Computed properties of Y6NiSi2 (P-62m)

The starting structure is a calculated one from the Open Quantum Materials Database.

How was it computed?
r2SCAN: meta-GGA DFT (our DFT code), gave the structure
HSE06: hybrid DFT (our DFT code), relaxed for itself
PBEsol: plane-wave DFT (our DFT code), relaxed for itself

Computing times, on virtual CPUs of a shared AMD EPYC server
Method | k-points | One run
r2SCAN (our DFT code) | 5×5×8 | 73 s on 1 CPU
PBEsol (our DFT code) | 5×5×8 | 53 s on 1 CPU
LAK (VASP) | 5×5×8 | not given
OFR2 (VASP) | 5×5×8 | not given
HSE06 (our DFT code) | 5×5×8 | 3.1 min on 8 CPUs
PBEsol+DMFT (w2dynamics) | 8×6×6 | not given
One run is the wall time to compute the 9-atom cell from scratch, at fixed geometry with those k-points, plus any analysis of its bands, orbitals and charges, which differs between methods. DMFT's k-points and times are for primitive cells, which can have fewer atoms, and one run covers its bands and all the iterations of its loop.

The properties listed below are for a state with no moment on Ni. HSE06 tends to make a metal's bands too wide and its moments too large, so a GGA is often nearer to measurement. The density of states is a broadened average over interpolated bands, and can be 20% or more from the value at the Fermi level itself. The k-mesh alone can make changes of about 3% in the density of states, so its trend here is hardly resolved.

Where are the atoms?
data_Y6NiSi2
_symmetry_space_group_name_H-M 'P-62m'
_symmetry_Int_Tables_number 189
_cell_length_a 7.814
_cell_length_b 7.814
_cell_length_c 4.221
_cell_angle_alpha 90
_cell_angle_beta 90
_cell_angle_gamma 120
loop_
_atom_site_label
_atom_site_fract_x
_atom_site_fract_y
_atom_site_fract_z
Si1 0.3333 0.6667 0.5
Ni1 0 0 0
Y1 0 0.4039 0
Y2 0 0.7442 0.5

What does the calculation predict?
Property | r2SCAN | HSE06 | PBEsol
Formation energy (eV/atom) | −0.470 | −0.471 | −0.470
Volume per atom (Å³) | 24.80 | 24.90 | 23.63
Bulk modulus (GPa) | 65 | n/a | 68
Density of states within 0.4 eV of E_F (states/eV per atom) | 1.17 | 0.93 | 1.24
Shear modulus (GPa) | 26 | n/a | 28

It has no band gap in r2SCAN, and the states at the Fermi level are mainly Y d. It has none in HSE06 either. Dynamical mean-field theory (PBEsol+DMFT in w2dynamics; U = 8.5 eV and J = 0.93 eV on Ni d) describes the paramagnet at 600 K. Such results depend on U and J. The paramagnet is a Fermi liquid. It has a mass enhancement of 1.0 and no large unscreened d moment.

What is known of its stability?
At 0 K, PBEsol finds no imaginary vibration at the zone centre, though the machine-learned potential MACE-MPA-0 finds it unstable, with imaginary vibration in a supercell of 18 atoms (down to 34i cm⁻¹).